Relaxed structures: YAl2

In YAl2, one Al atom in 16 was replaced by Si, Ge or Sn. All runs used one cell of 24 atoms, in which the atoms and the lattice relaxed.

YAl2 (Fd-3m), relaxed in LDA (CP2K):
{"group": "Fd-3m", "origin": 2, "cell": {"a": 7.71}, "sites": [["Al", "16c", 0, 0, 0], ["Y", "8b", 0.125, 0.125, 0.625]]}

Si substituting for Al in YAl2 (Fd-3m), 1 in 16, relaxed in r2SCAN (VASP):
{"group": "R-3m", "cell": {"a": 11.05, "c": 13.581}, "sites": [["Al", "9d", 0, 0.5, 0.5], ["Al", "18f", 0, 0.2507, 0], ["Al", "18h", 0.0829, 0.1659, 0.6678], ["Si", "3b", 0, 0, 0.5], ["Y", "6c", 0, 0, 0.1246], ["Y", "18h", 0.0023, 0.5012, 0.1246]]}

Si substituting for Al in YAl2 (Fd-3m), 1 in 16, relaxed in PBEsol (VASP):
{"group": "R-3m", "cell": {"a": 10.992, "c": 13.505}, "sites": [["Al", "9d", 0, 0.5, 0.5], ["Al", "18f", 0, 0.2506, 0], ["Al", "18h", 0.083, 0.1659, 0.6674], ["Si", "3b", 0, 0, 0.5], ["Y", "6c", 0, 0, 0.1248], ["Y", "18h", 0.0025, 0.5013, 0.1247]]}

Si substituting for Al in YAl2 (Fd-3m), 1 in 16, relaxed in LDA (CP2K):
{"group": "R-3m", "cell": {"a": 10.855, "c": 13.342}, "sites": [["Al", "9d", 0, 0.5, 0.5], ["Al", "18f", 0, 0.2506, 0], ["Al", "18h", 0.083, 0.166, 0.6678], ["Si", "3b", 0, 0, 0.5], ["Y", "6c", 0, 0, 0.1248], ["Y", "18h", 0.0027, 0.5013, 0.1247]]}

Ge substituting for Al in YAl2 (Fd-3m), 1 in 16, relaxed in r2SCAN (VASP):
{"group": "R-3m", "cell": {"a": 11.058, "c": 13.638}, "sites": [["Al", "9d", 0, 0.5, 0.5], ["Al", "18f", 0, 0.2508, 0], ["Al", "18h", 0.0832, 0.1664, 0.67], ["Ge", "3b", 0, 0, 0.5], ["Y", "6c", 0, 0, 0.1239], ["Y", "18h", 0.0018, 0.5009, 0.1244]]}

Ge substituting for Al in YAl2 (Fd-3m), 1 in 16, relaxed in PBEsol (VASP):
{"group": "R-3m", "cell": {"a": 11.001, "c": 13.56}, "sites": [["Al", "9d", 0, 0.5, 0.5], ["Al", "18f", 0, 0.2507, 0], ["Al", "18h", 0.0832, 0.1664, 0.6696], ["Ge", "3b", 0, 0, 0.5], ["Y", "6c", 0, 0, 0.124], ["Y", "18h", 0.002, 0.501, 0.1245]]}

Ge substituting for Al in YAl2 (Fd-3m), 1 in 16, relaxed in LDA (CP2K):
{"group": "R-3m", "cell": {"a": 10.864, "c": 13.392}, "sites": [["Al", "9d", 0, 0.5, 0.5], ["Al", "18f", 0, 0.2507, 0], ["Al", "18h", 0.0832, 0.1665, 0.6699], ["Ge", "3b", 0, 0, 0.5], ["Y", "6c", 0, 0, 0.1241], ["Y", "18h", 0.0021, 0.501, 0.1245]]}

Sn substituting for Al in YAl2 (Fd-3m), 1 in 16, relaxed in r2SCAN (VASP):
{"group": "R-3m", "cell": {"a": 11.11, "c": 13.76}, "sites": [["Al", "9d", 0, 0.5, 0.5], ["Al", "18f", 0, 0.2504, 0], ["Al", "18h", 0.0841, 0.1682, 0.6733], ["Sn", "3b", 0, 0, 0.5], ["Y", "6c", 0, 0, 0.1231], ["Y", "18h", 0.0009, 0.5004, 0.8757]]}

Sn substituting for Al in YAl2 (Fd-3m), 1 in 16, relaxed in PBEsol (VASP):
{"group": "R-3m", "cell": {"a": 11.048, "c": 13.688}, "sites": [["Al", "9d", 0, 0.5, 0.5], ["Al", "18f", 0, 0.2504, 0], ["Al", "18h", 0.084, 0.168, 0.6732], ["Sn", "3b", 0, 0, 0.5], ["Y", "6c", 0, 0, 0.1232], ["Y", "18h", 0.0007, 0.5003, 0.8757]]}

Sn substituting for Al in YAl2 (Fd-3m), 1 in 16, relaxed in LDA (CP2K):
{"group": "R-3m", "cell": {"a": 10.912, "c": 13.516}, "sites": [["Al", "9d", 0, 0.5, 0.5], ["Al", "18f", 0, 0.2504, 0], ["Al", "18h", 0.084, 0.1681, 0.6735], ["Sn", "3b", 0, 0, 0.5], ["Y", "6c", 0, 0, 0.1233], ["Y", "18h", 0.0005, 0.5003, 0.8756]]}
